Relaxed structures: Al3GaO6

Biaxial strain was applied to Al3GaO6 in the (0001) plane. Positive strain is tensile. The atoms and the rest of the lattice relaxed, so that the only stress is the imposed one.

Al3GaO6 (R-3), relaxed in PBEsol (VASP):
{"group": "R-3", "cell": {"a": 4.83, "c": 26.29}, "sites": [["Al", "6c", 0, 0, 0.0736], ["Al", "6c", 0, 0, 0.3237], ["Al", "6c", 0, 0, 0.4242], ["Ga", "6c", 0, 0, 0.1793], ["O", "18f", 0.0004, 0.6942, 0.3744], ["O", "18f", 0.0109, 0.3094, 0.123]]}

Al3GaO6 (R-3), -2% biaxial strain in the (0001) plane, relaxed in PBEsol (VASP):
{"group": "R-3", "cell": {"a": 4.734, "c": 26.597}, "sites": [["Al", "6c", 0, 0, 0.0765], ["Al", "6c", 0, 0, 0.1758], ["Al", "6c", 0, 0, 0.426], ["Ga", "6c", 0, 0, 0.3215], ["O", "18f", 0.0001, 0.3072, 0.8744], ["O", "18f", 0.0113, 0.7006, 0.6229]]}

Al3GaO6 (R-3), -1% biaxial strain in the (0001) plane, relaxed in PBEsol (VASP):
{"group": "R-3", "cell": {"a": 4.782, "c": 26.441}, "sites": [["Al", "6c", 0, 0, 0.0738], ["Al", "6c", 0, 0, 0.324], ["Al", "6c", 0, 0, 0.4238], ["Ga", "6c", 0, 0, 0.1789], ["O", "18f", 0.0003, 0.6936, 0.3744], ["O", "18f", 0.0111, 0.31, 0.1229]]}

Al3GaO6 (R-3), +1% biaxial strain in the (0001) plane, relaxed in PBEsol (VASP):
{"group": "R-3", "cell": {"a": 4.879, "c": 26.142}, "sites": [["Al", "6c", 0, 0, 0.0755], ["Al", "6c", 0, 0, 0.1766], ["Al", "6c", 0, 0, 0.4266], ["Ga", "6c", 0, 0, 0.3203], ["O", "18f", 0.0005, 0.3056, 0.8745], ["O", "18f", 0.0107, 0.7019, 0.623]]}

Al3GaO6 (R-3), +2% biaxial strain in the (0001) plane, relaxed in PBEsol (VASP):
{"group": "R-3", "cell": {"a": 4.927, "c": 25.996}, "sites": [["Al", "6c", 0, 0, 0.0752], ["Al", "6c", 0, 0, 0.1768], ["Al", "6c", 0, 0, 0.4268], ["Ga", "6c", 0, 0, 0.32], ["O", "18f", 0.0006, 0.3052, 0.8745], ["O", "18f", 0.0104, 0.7021, 0.6231]]}

Al3GaO6 (R-3), +2% biaxial strain in the (0001) plane, other dimensions held, relaxed in PBEsol (VASP):
{"group": "R-3", "cell": {"a": 4.927, "c": 26.289}, "sites": [["Al", "6c", 0, 0, 0.0754], ["Al", "6c", 0, 0, 0.1767], ["Al", "6c", 0, 0, 0.4266], ["Ga", "6c", 0, 0, 0.3202], ["O", "18f", 0.0006, 0.3052, 0.8745], ["O", "18f", 0.0103, 0.7019, 0.623]]}
